Relaxed structures: Ta6CN2

In Ta6CN2, every Ta atom was replaced by V or Nb. Each began in the structure of Ta6CN2, and the atoms and the lattice relaxed within its symmetry.

V6CN2 (P312), held on the lattice of Ta6CN2, relaxed in PBEsol (Quantum ESPRESSO):
{"group": "P312", "cell": {"a": 5.295, "c": 4.9}, "sites": [["C", "1d", "1/3", "2/3", 0.5], ["N", "1a", 0, 0, 0], ["N", "1f", "2/3", "1/3", 0.5], ["V", "6l", 0.3279, 0.004, 0.7322]]}
